Relaxed structures: SrRh2Ga2

In SrRh2Ga2, one Ga atom in 12 (4-fold site) was replaced by Al or Si. All runs used one cell of 30 atoms, in which the atoms and the lattice relaxed.

SrRh2Ga2 (Cmme), relaxed in r2SCAN:
{"group": "Cmme", "cell": {"a": 6.174, "b": 6.179, "c": 9.955}, "sites": [["Ga", "4b", 0.25, 0, 0.5], ["Ga", "4g", 0, 0.25, 0.8789], ["Rh", "4a", 0.25, 0, 0], ["Rh", "4g", 0, 0.25, 0.6217], ["Sr", "4g", 0, 0.25, 0.2397]]}

SrRh2Ga2 (Cmme), relaxed in PBEsol:
{"group": "Cmme", "cell": {"a": 6.121, "b": 6.126, "c": 9.93}, "sites": [["Ga", "4b", 0.25, 0, 0.5], ["Ga", "4g", 0, 0.25, 0.8775], ["Rh", "4a", 0.25, 0, 0], ["Rh", "4g", 0, 0.25, 0.6229], ["Sr", "4g", 0, 0.25, 0.2398]]}

SrRh2Ga2 (Cmme), relaxed in r2SCAN+D3(BJ)-ATM:
{"group": "Cmme", "cell": {"a": 6.153, "b": 6.157, "c": 9.925}, "sites": [["Ga", "4b", 0.25, 0, 0.5], ["Ga", "4g", 0, 0.25, 0.8786], ["Rh", "4a", 0.25, 0, 0], ["Rh", "4g", 0, 0.25, 0.6221], ["Sr", "4g", 0, 0.25, 0.2398]]}

SrRh2Ga2 (Cmme), relaxed in HSE06:
{"group": "Cmme", "cell": {"a": 6.208, "b": 6.214, "c": 9.871}, "sites": [["Ga", "4b", 0.25, 0, 0.5], ["Ga", "4g", 0, 0.25, 0.1192], ["Rh", "4a", 0.25, 0, 0], ["Rh", "4g", 0, 0.25, 0.38], ["Sr", "4g", 0, 0.25, 0.7626]]}

SrRh2Ga2 (Cmme), relaxed in HSE12:
{"group": "Cmme", "cell": {"a": 6.207, "b": 6.218, "c": 9.83}, "sites": [["Ga", "4b", 0.25, 0, 0.5], ["Ga", "4g", 0, 0.25, 0.1187], ["Rh", "4a", 0.25, 0, 0], ["Rh", "4g", 0, 0.25, 0.381], ["Sr", "4g", 0, 0.25, 0.7634]]}

Al substituting for Ga (4-fold site) in SrRh2Ga2 (Cmme), 1 in 12, relaxed in r2SCAN:
{"group": "C222", "cell": {"a": 6.164, "b": 18.479, "c": 10.002}, "sites": [["Al", "2d", 0, 0, 0.5], ["Ga", "2c", 0, 0.5, 0.5], ["Ga", "4h", 0, 0.1651, 0.5], ["Ga", "4h", 0, 0.334, 0.5], ["Ga", "4k", 0.25, 0.25, 0.8774], ["Ga", "8l", 0.2494, 0.0834, 0.1205], ["Rh", "2a", 0, 0, 0], ["Rh", "2b", 0, 0.5, 0], ["Rh", "4g", 0, 0.1671, 0], ["Rh", "4g", 0, 0.333, 0], ["Rh", "4k", 0.25, 0.25, 0.6204], ["Rh", "8l", 0.249, 0.0825, 0.3772], ["Sr", "4k", 0.25, 0.25, 0.2406], ["Sr", "8l", 0.2493, 0.4165, 0.7615]]}

Al substituting for Ga (4-fold site) in SrRh2Ga2 (Cmme), 1 in 12, relaxed in PBEsol:
{"group": "C222", "cell": {"a": 6.112, "b": 18.322, "c": 9.975}, "sites": [["Al", "2d", 0, 0, 0.5], ["Ga", "2c", 0, 0.5, 0.5], ["Ga", "4h", 0, 0.1654, 0.5], ["Ga", "4h", 0, 0.334, 0.5], ["Ga", "4k", 0.25, 0.25, 0.876], ["Ga", "8l", 0.2494, 0.0835, 0.1219], ["Rh", "2a", 0, 0, 0], ["Rh", "2b", 0, 0.5, 0], ["Rh", "4g", 0, 0.1672, 0], ["Rh", "4g", 0, 0.333, 0], ["Rh", "4k", 0.25, 0.25, 0.6219], ["Rh", "8l", 0.249, 0.0825, 0.376], ["Sr", "4k", 0.25, 0.25, 0.2405], ["Sr", "8l", 0.2494, 0.4166, 0.7614]]}

Al substituting for Ga (4-fold site) in SrRh2Ga2 (Cmme), 1 in 12, relaxed in r2SCAN+D3(BJ)-ATM:
{"group": "C222", "cell": {"a": 6.141, "b": 18.413, "c": 9.971}, "sites": [["Al", "2d", 0, 0, 0.5], ["Ga", "2c", 0, 0.5, 0.5], ["Ga", "4h", 0, 0.1651, 0.5], ["Ga", "4h", 0, 0.334, 0.5], ["Ga", "4k", 0.25, 0.25, 0.877], ["Ga", "8l", 0.2494, 0.0834, 0.1208], ["Rh", "2a", 0, 0, 0], ["Rh", "2b", 0, 0.5, 0], ["Rh", "4g", 0, 0.1672, 0], ["Rh", "4g", 0, 0.333, 0], ["Rh", "4k", 0.25, 0.25, 0.6209], ["Rh", "8l", 0.249, 0.0824, 0.3767], ["Sr", "4k", 0.25, 0.25, 0.2407], ["Sr", "8l", 0.2493, 0.4165, 0.7613]]}

Al substituting for Ga (4-fold site) in SrRh2Ga2 (Cmme), 1 in 12, relaxed in HSE06:
{"group": "C222", "cell": {"a": 6.196, "b": 18.623, "c": 9.894}, "sites": [["Al", "2d", 0, 0, 0.5], ["Ga", "2c", 0, 0.5, 0.5], ["Ga", "4h", 0, 0.1657, 0.5], ["Ga", "4h", 0, 0.334, 0.5], ["Ga", "4k", 0.25, 0.25, 0.8797], ["Ga", "8l", 0.2495, 0.0833, 0.1189], ["Rh", "2a", 0, 0, 0], ["Rh", "2b", 0, 0.5, 0], ["Rh", "4g", 0, 0.1669, 0], ["Rh", "4g", 0, 0.3332, 0], ["Rh", "4k", 0.25, 0.25, 0.6188], ["Rh", "8l", 0.2476, 0.0822, 0.3799], ["Sr", "4k", 0.25, 0.25, 0.2379], ["Sr", "8l", 0.2493, 0.4165, 0.7635]]}

Al substituting for Ga (4-fold site) in SrRh2Ga2 (Cmme), 1 in 12, relaxed in HSE12:
{"group": "C222", "cell": {"a": 6.193, "b": 18.633, "c": 9.855}, "sites": [["Al", "2d", 0, 0, 0.5], ["Ga", "2c", 0, 0.5, 0.5], ["Ga", "4h", 0, 0.1657, 0.5], ["Ga", "4h", 0, 0.334, 0.5], ["Ga", "4k", 0.25, 0.25, 0.8803], ["Ga", "8l", 0.2495, 0.0833, 0.1184], ["Rh", "2a", 0, 0, 0], ["Rh", "2b", 0, 0.5, 0], ["Rh", "4g", 0, 0.1669, 0], ["Rh", "4g", 0, 0.3332, 0], ["Rh", "4k", 0.25, 0.25, 0.6178], ["Rh", "8l", 0.2474, 0.0821, 0.3808], ["Sr", "4k", 0.25, 0.25, 0.2371], ["Sr", "8l", 0.2494, 0.4165, 0.7642]]}

Si substituting for Ga (4-fold site) in SrRh2Ga2 (Cmme), 1 in 12, relaxed in r2SCAN:
{"group": "C222", "cell": {"a": 6.168, "b": 18.501, "c": 9.94}, "sites": [["Ga", "2c", 0, 0.5, 0.5], ["Ga", "4h", 0, 0.1692, 0.5], ["Ga", "4h", 0, 0.3354, 0.5], ["Ga", "4k", 0.25, 0.25, 0.8803], ["Ga", "8l", 0.2491, 0.0829, 0.1229], ["Rh", "2a", 0, 0, 0], ["Rh", "2b", 0, 0.5, 0], ["Rh", "4g", 0, 0.1661, 0], ["Rh", "4g", 0, 0.3341, 0], ["Rh", "4k", 0.25, 0.25, 0.6233], ["Rh", "8l", 0.2337, 0.0793, 0.3832], ["Si", "2d", 0, 0, 0.5], ["Sr", "4k", 0.25, 0.25, 0.2396], ["Sr", "8l", 0.2484, 0.4166, 0.7599]]}

Si substituting for Ga (4-fold site) in SrRh2Ga2 (Cmme), 1 in 12, relaxed in PBEsol:
{"group": "C222", "cell": {"a": 6.115, "b": 18.34, "c": 9.914}, "sites": [["Ga", "2c", 0, 0.5, 0.5], ["Ga", "4h", 0, 0.1691, 0.5], ["Ga", "4h", 0, 0.3354, 0.5], ["Ga", "4k", 0.25, 0.25, 0.879], ["Ga", "8l", 0.2492, 0.0829, 0.1246], ["Rh", "2a", 0, 0, 0], ["Rh", "2b", 0, 0.5, 0], ["Rh", "4g", 0, 0.1659, 0], ["Rh", "4g", 0, 0.3343, 0], ["Rh", "4k", 0.25, 0.25, 0.6243], ["Rh", "8l", 0.2343, 0.0795, 0.3818], ["Si", "2d", 0, 0, 0.5], ["Sr", "4k", 0.25, 0.25, 0.2395], ["Sr", "8l", 0.2486, 0.4166, 0.7598]]}

Si substituting for Ga (4-fold site) in SrRh2Ga2 (Cmme), 1 in 12, relaxed in r2SCAN+D3(BJ)-ATM:
{"group": "C222", "cell": {"a": 6.145, "b": 18.44, "c": 9.907}, "sites": [["Ga", "2c", 0, 0.5, 0.5], ["Ga", "4h", 0, 0.1692, 0.5], ["Ga", "4h", 0, 0.3354, 0.5], ["Ga", "4k", 0.25, 0.25, 0.8799], ["Ga", "8l", 0.2491, 0.0829, 0.1234], ["Rh", "2a", 0, 0, 0], ["Rh", "2b", 0, 0.5, 0], ["Rh", "4g", 0, 0.1661, 0], ["Rh", "4g", 0, 0.3342, 0], ["Rh", "4k", 0.25, 0.25, 0.6236], ["Rh", "8l", 0.2339, 0.0795, 0.3827], ["Si", "2d", 0, 0, 0.5], ["Sr", "4k", 0.25, 0.25, 0.2397], ["Sr", "8l", 0.2483, 0.4166, 0.7598]]}

Si substituting for Ga (4-fold site) in SrRh2Ga2 (Cmme), 1 in 12, relaxed in HSE06:
{"group": "C222", "cell": {"a": 6.206, "b": 18.62, "c": 9.837}, "sites": [["Ga", "2c", 0, 0.5, 0.5], ["Ga", "4h", 0, 0.1698, 0.5], ["Ga", "4h", 0, 0.3357, 0.5], ["Ga", "4k", 0.25, 0.25, 0.8823], ["Ga", "8l", 0.2491, 0.0829, 0.1218], ["Rh", "2a", 0, 0, 0], ["Rh", "2b", 0, 0.5, 0], ["Rh", "4g", 0, 0.166, 0], ["Rh", "4g", 0, 0.3342, 0], ["Rh", "4k", 0.25, 0.25, 0.6216], ["Rh", "8l", 0.2302, 0.0788, 0.3864], ["Si", "2d", 0, 0, 0.5], ["Sr", "4k", 0.25, 0.25, 0.2374], ["Sr", "8l", 0.2482, 0.4167, 0.762]]}

Si substituting for Ga (4-fold site) in SrRh2Ga2 (Cmme), 1 in 12, relaxed in HSE12:
{"group": "C222", "cell": {"a": 6.209, "b": 18.65, "c": 9.78}, "sites": [["Ga", "2c", 0, 0.5, 0.5], ["Ga", "4h", 0, 0.1706, 0.5], ["Ga", "4h", 0, 0.3356, 0.5], ["Ga", "4k", 0.25, 0.25, 0.8835], ["Ga", "8l", 0.2492, 0.0827, 0.1219], ["Rh", "2a", 0, 0, 0], ["Rh", "2b", 0, 0.5, 0], ["Rh", "4g", 0, 0.1657, 0], ["Rh", "4g", 0, 0.3344, 0], ["Rh", "4k", 0.25, 0.25, 0.6214], ["Rh", "8l", 0.2284, 0.079, 0.3886], ["Si", "2d", 0, 0, 0.5], ["Sr", "4k", 0.25, 0.25, 0.2362], ["Sr", "8l", 0.2479, 0.4166, 0.7626]]}
